Relaxed structures: TaMoS3Te

In TaMoS3Te, one Ta atom in 4 was replaced by V, In or Bi. All runs used one cell of 24 atoms, in which the atoms and the lattice relaxed.

V substituting for Ta in TaMoS3Te (P3m1), 1 in 4, spin-polarized, relaxed in PBE+D3(BJ):
{"group": "P3m1", "cell": {"a": 6.597, "c": 12.263}, "sites": [["Mo", "1c", "2/3", "1/3", 0.7689], ["Mo", "3d", 0.1667, 0.3334, 0.769], ["S", "1a", 0, 0, 0.8877], ["S", "1c", "2/3", "1/3", 0.1181], ["S", "1c", "2/3", "1/3", 0.3696], ["S", "3d", 0.1617, 0.3234, 0.1195], ["S", "3d", 0.1626, 0.3252, 0.3692], ["S", "3d", 0.5, 0.0001, 0.8878], ["Ta", "3d", 0.0045, 0.5023, 0.2436], ["Te", "1a", 0, 0, 0.611], ["Te", "3d", 0.0001, 0.5001, 0.6108], ["V", "1a", 0, 0, 0.2452]]}

In substituting for Ta in TaMoS3Te (P3m1), 1 in 4, relaxed in PBE+D3(BJ):
{"group": "P3m1", "cell": {"a": 6.705, "c": 12.329}, "sites": [["In", "1a", 0, 0, 0.2407], ["Mo", "1c", "2/3", "1/3", 0.769], ["Mo", "3d", 0.1667, 0.3335, 0.7694], ["S", "1a", 0, 0, 0.8865], ["S", "1c", "2/3", "1/3", 0.1217], ["S", "1c", "2/3", "1/3", 0.3663], ["S", "3d", 0.1739, 0.3479, 0.3755], ["S", "3d", 0.1757, 0.3513, 0.1121], ["S", "3d", 0.5004, 0.0008, 0.886], ["Ta", "3d", 0.0152, 0.5076, 0.2436], ["Te", "1a", 0, 0, 0.614], ["Te", "3d", 0.5001, 0.0003, 0.614]]}

Bi substituting for Ta in TaMoS3Te (P3m1), 1 in 4, relaxed in PBE+D3(BJ):
{"group": "P3m1", "cell": {"a": 6.783, "c": 12.303}, "sites": [["Bi", "1a", 0, 0, 0.2371], ["Mo", "1c", "2/3", "1/3", 0.7686], ["Mo", "3d", 0.1666, 0.3332, 0.7688], ["S", "1a", 0, 0, 0.8854], ["S", "1c", "2/3", "1/3", 0.1239], ["S", "1c", "2/3", "1/3", 0.3674], ["S", "3d", 0.1801, 0.3601, 0.3768], ["S", "3d", 0.1843, 0.3685, 0.1112], ["S", "3d", 0.5004, 0.0007, 0.8845], ["Ta", "3d", 0.0145, 0.5072, 0.2454], ["Te", "1a", 0, 0, 0.6141], ["Te", "3d", 0.5003, 0.0005, 0.6145]]}
